Relaxed structures: TiCo7

Biaxial strain was applied to TiCo7 in the (0001) plane. Positive strain is tensile. The atoms and the rest of the lattice relaxed, so that the only stress is the imposed one.

TiCo7 (P-6m2), spin-polarized, relaxed in PBEsol (our DFT code) (doubtful):
{"group": "P-6m2", "cell": {"a": 4.976, "c": 4.016}, "sites": [["Co", "1d", "1/3", "2/3", 0.5], ["Co", "3j", 0.0022, 0.5011, 0], ["Co", "3k", 0.345, 0.1725, 0.5], ["Ti", "1a", 0, 0, 0]]}

TiCo7 (P-6m2), -1.5% biaxial strain in the (0001) plane, spin-polarized, relaxed in PBEsol (our DFT code):
{"group": "P-6m2", "cell": {"a": 4.902, "c": 4.054}, "sites": [["Co", "1d", "1/3", "2/3", 0.5], ["Co", "3j", 0.0019, 0.501, 0], ["Co", "3k", 0.3441, 0.1721, 0.5], ["Ti", "1a", 0, 0, 0]]}

TiCo7 (P-6m2), -1.5% biaxial strain in the (0001) plane, spin-polarized, relaxed in r2SCAN (VASP) (doubtful):
{"group": "P-6m2", "cell": {"a": 4.941, "c": 4.134}, "sites": [["Co", "1d", "1/3", "2/3", 0.5], ["Co", "3j", 0, 0.5, 0], ["Co", "3k", 0.3445, 0.1722, 0.5], ["Ti", "1a", 0, 0, 0]]}

TiCo7 (P-6m2), -0.75% biaxial strain in the (0001) plane, spin-polarized, relaxed in PBEsol (our DFT code) (doubtful):
{"group": "P-6m2", "cell": {"a": 4.939, "c": 4.035}, "sites": [["Co", "1d", "1/3", "2/3", 0.5], ["Co", "3j", 0.0021, 0.501, 0], ["Co", "3k", 0.3445, 0.1723, 0.5], ["Ti", "1a", 0, 0, 0]]}

TiCo7 (P-6m2), -0.75% biaxial strain in the (0001) plane, spin-polarized, relaxed in r2SCAN (VASP) (doubtful):
{"group": "P-6m2", "cell": {"a": 4.978, "c": 4.11}, "sites": [["Co", "1d", "1/3", "2/3", 0.5], ["Co", "3j", 0.0004, 0.5002, 0], ["Co", "3k", 0.3453, 0.1727, 0.5], ["Ti", "1a", 0, 0, 0]]}

TiCo7 (P-6m2), +0.75% biaxial strain in the (0001) plane, spin-polarized, relaxed in PBEsol (our DFT code) (doubtful):
{"group": "P-6m2", "cell": {"a": 5.014, "c": 3.998}, "sites": [["Co", "1d", "1/3", "2/3", 0.5], ["Co", "3j", 0.0024, 0.5012, 0], ["Co", "3k", 0.3455, 0.1727, 0.5], ["Ti", "1a", 0, 0, 0]]}

TiCo7 (P-6m2), +0.75% biaxial strain in the (0001) plane, spin-polarized, relaxed in r2SCAN (VASP) (doubtful):
{"group": "P-6m2", "cell": {"a": 5.054, "c": 4.062}, "sites": [["Co", "1d", "1/3", "2/3", 0.5], ["Co", "3j", 0.0011, 0.5006, 0], ["Co", "3k", 0.3472, 0.1736, 0.5], ["Ti", "1a", 0, 0, 0]]}

TiCo7 (P-6m2), +1.5% biaxial strain in the (0001) plane, spin-polarized, relaxed in PBEsol (our DFT code) (doubtful):
{"group": "P-6m2", "cell": {"a": 5.051, "c": 3.979}, "sites": [["Co", "1d", "1/3", "2/3", 0.5], ["Co", "3j", 0.0026, 0.5013, 0], ["Co", "3k", 0.346, 0.173, 0.5], ["Ti", "1a", 0, 0, 0]]}

TiCo7 (P-6m2), +1.5% biaxial strain in the (0001) plane, spin-polarized, relaxed in r2SCAN (VASP) (doubtful):
{"group": "P-6m2", "cell": {"a": 5.091, "c": 4.039}, "sites": [["Co", "1d", "1/3", "2/3", 0.5], ["Co", "3j", 0.0015, 0.5008, 0], ["Co", "3k", 0.3482, 0.1741, 0.5], ["Ti", "1a", 0, 0, 0]]}

TiCo7 (P-6m2), +1.5% biaxial strain in the (0001) plane, other dimensions held, spin-polarized, relaxed in PBEsol (our DFT code) (doubtful):
{"group": "P-6m2", "cell": {"a": 5.051, "c": 4.016}, "sites": [["Co", "1d", "1/3", "2/3", 0.5], ["Co", "3j", 0.0024, 0.5012, 0], ["Co", "3k", 0.346, 0.173, 0.5], ["Ti", "1a", 0, 0, 0]]}

TiCo7 (P-6m2), +1.5% biaxial strain in the (0001) plane, other dimensions held, spin-polarized, relaxed in r2SCAN (VASP) (doubtful):
{"group": "P-6m2", "cell": {"a": 5.091, "c": 4.086}, "sites": [["Co", "1d", "1/3", "2/3", 0.5], ["Co", "3j", 0.0012, 0.5006, 0], ["Co", "3k", 0.348, 0.174, 0.5], ["Ti", "1a", 0, 0, 0]]}
